Relaxed structures: ZnSe

In ZnSe, a fraction x of the Zn atoms was replaced by Cd. Every composition used one cell of 8 atoms with 4 of these sites, and the atoms and the lattice relaxed.

Zn3CdSe4 (P-43m), relaxed in r2SCAN (VASP):
{"group": "P-43m", "cell": {"a": 5.783}, "sites": [["Cd", "1a", 0, 0, 0], ["Se", "4e", 0.2616, 0.2616, 0.7384], ["Zn", "3c", 0, 0.5, 0.5]]}

ZnCdSe2 (P-4m2), relaxed in r2SCAN (VASP):
{"group": "P-4m2", "cell": {"a": 4.146, "c": 5.971}, "sites": [["Cd", "1a", 0, 0, 0], ["Se", "2g", 0, 0.5, 0.2741], ["Zn", "1c", 0.5, 0.5, 0.5]]}
